La3Zn4Sn2 (C2/m)

La3Zn4Sn2 was built from La3Ga4Sn2 (C2/m) by replacing Ga by Zn.

How was it computed?
r2SCAN: meta-GGA DFT (VASP), gave the structure
PBEsol: plane-wave DFT (VASP), relaxed for itself
PET-OMat-S: machine-learned potential, relaxed for itself

Computing times, on virtual CPUs of a shared Intel Xeon server
Method | k-points | One run
r2SCAN (VASP) | 8×8×4 | 54 min on 16 CPUs
PBEsol (VASP) | 8×8×4 | 3.5 min on 6 CPUs
PET-OMat-S | n/a | under 1 s on 1 CPU
One run is the wall time to compute the 9-atom cell from scratch, at fixed geometry with those k-points, plus any analysis of its bands, orbitals and charges, which differs between methods.

The density of states is a broadened average over interpolated bands, and can be 20% or more from the value at the Fermi level itself.

What does the calculation predict?
Formation energy (eV/atom): r2SCAN gives −0.632, PBEsol gives −0.553, PET-OMat-S gives −0.567
Volume per atom (Å³): r2SCAN gives 25.37, PBEsol gives 24.21, PET-OMat-S gives 25.53
Bulk modulus (GPa): PET-OMat-S gives 54
Density of states at E_F (states/eV per atom): r2SCAN gives 0.49, PBEsol gives 0.64

It has no band gap in r2SCAN, and the states at the Fermi level are mainly La d and Zn p.

What is known of its stability?
At 0 K, PET-OMat-S finds no imaginary vibration in a supercell of 72 atoms.

Where are the atoms?
Monoclinic, C2/m (No. 12), with a = 11.675 Å, b = 4.562 Å, c = 8.917 Å, β = 105.9°
Zn 4i (0.0231, 0, 0.369), 4i (0.7474, 0, 0.066)
Sn 4i (0.6130, 0, 0.277)
La 2a (0, 0, 0), 4i (0.3308, 0, 0.334)